Relaxed structures: BaMg2Al2

In BaMg2Al2, every Ba atom was replaced by Ca, Sr or Eu. Each began in the structure of BaMg2Al2, and the atoms and the lattice relaxed within its symmetry.

CaMg2Al2 (Cm), held on the lattice of BaMg2Al2, relaxed in PBE (VASP):
{"group": "Cm", "cell": {"a": 13.666, "b": 4.471, "c": 10.289, "beta": 117.88}, "sites": [["Al", "2a", 0.0858, 0.5, 0.308], ["Al", "2a", 0.2199, 0.5, 0.1887], ["Al", "2a", 0.2403, 0, 0.3692], ["Al", "2a", 0.2851, 0, 0.8275], ["Ca", "2a", 0.003, 0, 0.012], ["Ca", "2a", 0.4944, 0.5, 0.4686], ["Mg", "2a", 0.1747, 0.5, 0.8842], ["Mg", "2a", 0.2394, 0.5, 0.6194], ["Mg", "2a", 0.3384, 0, 0.14], ["Mg", "2a", 0.4188, 0, 0.6823]]}
